Relaxed structures: Cr2AlC

Films of Cr2AlC with (11-20) faces were cut to different thicknesses. Each has the bulk's composition, and bare surfaces. Indices refer to the conventional cell of the ordered crystal (R-3m). The in-plane lattice was held at the bulk's, and all atoms relaxed.

Cr2AlC (R-3m), spin-polarized, relaxed in r2SCAN:
{"group": "R-3m", "cell": {"a": 2.836, "c": 19.241}, "sites": [["Al", "3a", 0, 0, 0], ["C", "3b", 0, 0, 0.5], ["Cr", "6c", 0, 0, 0.2217]]}

The (11-20) surface of Cr2AlC (R-3m), 4.2 Å film, spin-polarized, relaxed in r2SCAN:
12
Lattice="6.6196 -0.0165 0 -1.2032 4.7626 0 0 0 15.8095" pbc="T T F"
C 3.31 -0.008 6.494
Cr 1.832 1.231 6.461
Cr 3.584 3.515 6.461
Al -0.602 2.381 6.553
Al 0 0 7.905
Cr 4.123 1.039 7.905
C 2.708 2.373 7.905
Cr 1.293 3.707 7.905
C 3.31 -0.008 9.316
Cr 1.832 1.231 9.348
Al -0.602 2.381 9.257
Cr 3.584 3.515 9.348

The (11-20) surface of Cr2AlC (R-3m), 4.2 Å film, spin-polarized, relaxed in PBEsol:
12
Lattice="6.6216 -0.0005 0 -1.1921 4.7188 0 0 0 15.8095" pbc="T T F"
C 3.311 0 6.478
Al -0.596 2.359 6.54
Cr 1.875 1.198 6.604
Cr 3.554 3.521 6.604
Al 0 0 7.905
Cr 4.146 1.04 7.905
C 2.715 2.359 7.905
Cr 1.284 3.678 7.905
Cr 1.875 1.198 9.206
Cr 3.554 3.521 9.206
C 3.311 0 9.331
Al -0.596 2.359 9.269

The (11-20) surface of Cr2AlC (R-3m), 5.6 Å film, spin-polarized, relaxed in r2SCAN:
16
Lattice="6.6196 -0.0165 0 -1.2032 4.7626 0 0 0 17.2142" pbc="T T F"
Cr 1.812 1.231 6.444
Cr 3.605 3.515 6.444
C 3.31 -0.008 6.454
Al -0.602 2.381 6.581
Cr 4.132 1.036 7.84
C 2.708 2.373 7.823
Cr 1.284 3.71 7.84
Al 0 0 7.908
Al -0.602 2.381 9.306
C 3.31 -0.008 9.391
Cr 1.886 1.329 9.375
Cr 3.53 3.417 9.375
Al 0 0 10.633
Cr 4.206 1.133 10.77
C 2.708 2.373 10.76
Cr 1.21 3.613 10.77

The (11-20) surface of Cr2AlC (R-3m), 5.6 Å film, spin-polarized, relaxed in PBEsol:
16
Lattice="6.6216 -0.0005 0 -1.1921 4.7188 0 0 0 17.2142" pbc="T T F"
C 3.311 0 6.497
Cr 1.847 1.186 6.564
Al -0.596 2.359 6.611
Cr 3.582 3.532 6.564
C 2.715 2.359 7.829
Al 0 0 7.915
Cr 4.122 1.05 7.901
Cr 1.307 3.668 7.901
Cr 1.903 1.309 9.314
Al -0.596 2.359 9.3
Cr 3.526 3.41 9.314
C 3.311 0 9.385
Al 0 0 10.603
Cr 4.178 1.173 10.65
Cr 1.251 3.545 10.65
C 2.715 2.359 10.717

The (11-20) surface of Cr2AlC (R-3m), 7.0 Å film, spin-polarized, relaxed in r2SCAN:
20
Lattice="6.6196 -0.0165 0 -1.2032 4.7626 0 0 0 18.6189" pbc="T T F"
C 3.31 -0.008 6.428
Cr 1.808 1.222 6.436
Cr 3.609 3.524 6.436
Al -0.602 2.381 6.606
Cr 4.123 1.032 7.828
C 2.708 2.373 7.792
Cr 1.293 3.714 7.828
Al 0 0 7.951
C 3.31 -0.008 9.309
Cr 1.904 1.344 9.309
Al -0.602 2.381 9.309
Cr 3.512 3.402 9.309
Al 0 0 10.668
Cr 4.123 1.032 10.79
C 2.708 2.373 10.827
Cr 1.293 3.714 10.79
Al -0.602 2.381 12.012
C 3.31 -0.008 12.191
Cr 1.808 1.222 12.183
Cr 3.609 3.524 12.183

The (11-20) surface of Cr2AlC (R-3m), 7.0 Å film, spin-polarized, relaxed in PBEsol:
20
Lattice="6.6216 -0.0005 0 -1.1921 4.7188 0 0 0 18.6189" pbc="T T F"
C 3.311 0 6.485
Cr 1.837 1.183 6.571
Al -0.596 2.359 6.627
Cr 3.593 3.535 6.571
C 2.715 2.359 7.83
Cr 4.134 1.049 7.892
Cr 1.296 3.669 7.892
Al 0 0 7.961
C 3.311 0 9.309
Cr 1.909 1.323 9.309
Al -0.596 2.359 9.309
Cr 3.52 3.396 9.309
Al 0 0 10.658
Cr 4.134 1.049 10.727
Cr 1.296 3.669 10.727
C 2.715 2.359 10.789
Cr 1.837 1.183 12.048
Al -0.596 2.359 11.992
Cr 3.593 3.535 12.048
C 3.311 0 12.134

The (11-20) surface of Cr2AlC (R-3m), 8.4 Å film, spin-polarized, relaxed in r2SCAN:
24
Lattice="6.6196 -0.0165 0 -1.2032 4.7626 0 0 0 20.0237" pbc="T T F"
C 3.31 -0.008 6.453
Cr 1.795 1.213 6.457
Cr 3.622 3.533 6.457
Al -0.602 2.381 6.619
Cr 4.143 1.052 7.831
C 2.708 2.373 7.787
Cr 1.274 3.694 7.831
Al 0 0 7.97
C 3.31 -0.008 9.306
Cr 1.9 1.334 9.287
Cr 3.516 3.412 9.287
Al -0.602 2.381 9.383
Al 0 0 10.64
Cr 4.118 1.03 10.737
C 2.708 2.373 10.717
Cr 1.298 3.716 10.737
Al -0.602 2.381 12.054
C 3.31 -0.008 12.236
Cr 1.875 1.313 12.192
Cr 3.541 3.433 12.192
Al 0 0 13.405
Cr 4.223 1.152 13.566
C 2.708 2.373 13.571
Cr 1.193 3.594 13.566

The (11-20) surface of Cr2AlC (R-3m), 8.4 Å film, spin-polarized, relaxed in PBEsol:
24
Lattice="6.6216 -0.0005 0 -1.1921 4.7188 0 0 0 20.0237" pbc="T T F"
C 3.311 0 6.479
Cr 1.832 1.172 6.578
Cr 3.598 3.546 6.578
Al -0.596 2.359 6.658
C 2.715 2.359 7.818
Cr 4.131 1.054 7.885
Cr 1.299 3.664 7.885
Al 0 0 7.985
C 3.311 0 9.309
Cr 1.908 1.32 9.297
Cr 3.522 3.399 9.297
Al -0.596 2.359 9.358
Al 0 0 10.666
Cr 4.118 1.039 10.727
C 2.715 2.359 10.715
Cr 1.312 3.679 10.727
Al -0.596 2.359 12.039
Cr 1.895 1.305 12.139
Cr 3.535 3.414 12.139
C 3.311 0 12.206
Al 0 0 13.366
Cr 4.194 1.187 13.446
Cr 1.236 3.532 13.446
C 2.715 2.359 13.544
